Relaxed structures: Cd3SeTe2

Films of Cd3SeTe2 with (100) faces were cut to different thicknesses. Each has the bulk's composition, and bare surfaces. Indices refer to the conventional cell of the ordered crystal (I-4m2). On the cubic axes of the simpler crystal in which Se and Te aren't told apart, (100) is of the type {110}. The in-plane lattice was held at the bulk's, and all atoms relaxed.

The (100) surface of Cd3SeTe2 (I-4m2), 4.5 Å film, relaxed in PBEsol (GPAW):
12
Lattice="4.4923 0 0 0 18.9229 0 0 0 15.2536" pbc="T T F"
Te 0 1.84 6.182
Te 0 8.072 6.201
Se 0 14.446 6.377
Cd 2.246 3.002 7.265
Cd 2.246 9.233 7.292
Cd 2.246 15.444 7.288
Cd 0 5.983 7.966
Cd 0 12.464 7.989
Cd 0 18.695 7.962
Se 2.246 4.984 8.876
Te 2.246 11.302 9.072
Te 2.246 17.533 9.053

The (100) surface of Cd3SeTe2 (I-4m2), 6.8 Å film, relaxed in PBEsol (GPAW):
18
Lattice="4.4923 0 0 0 18.9229 0 0 0 17.5072" pbc="T T F"
Te 0 1.683 6.281
Te 0 7.754 6.252
Se 0 14.217 6.439
Cd 2.246 3.051 7.029
Cd 2.246 9.144 6.967
Cd 2.246 15.412 6.991
Cd 0 0.353 8.754
Se 2.246 4.992 8.754
Cd 0 6.488 8.754
Te 2.246 11.249 8.754
Cd 0 12.961 8.754
Te 2.246 17.552 8.754
Cd 2.246 3.051 10.478
Cd 2.246 9.144 10.541
Cd 2.246 15.412 10.516
Se 0 14.217 11.068
Te 0 1.683 11.226
Te 0 7.754 11.255

The (100) surface of Cd3SeTe2 (I-4m2), 9.0 Å film, relaxed in PBEsol (GPAW):
24
Lattice="4.4923 0 0 0 18.9229 0 0 0 19.7607" pbc="T T F"
Te 0 1.926 6.235
Te 0 7.664 6.327
Se 0 14.14 6.295
Cd 2.246 15.281 6.962
Cd 2.246 8.999 7.163
Cd 2.246 3.115 7.272
Cd 0 0.222 8.414
Cd 0 12.786 8.52
Te 2.246 17.472 8.641
Cd 0 6.384 8.787
Te 2.246 11.143 8.878
Se 2.246 4.944 9.092
Se 0 14.405 10.669
Te 0 1.682 10.882
Cd 2.246 15.846 10.974
Te 0 8.01 11.12
Cd 2.246 3.325 11.24
Cd 2.246 9.683 11.347
Cd 0 12.576 12.489
Cd 0 18.461 12.597
Cd 0 5.819 12.799
Te 2.246 17.125 13.434
Se 2.246 4.679 13.466
Te 2.246 11.387 13.526
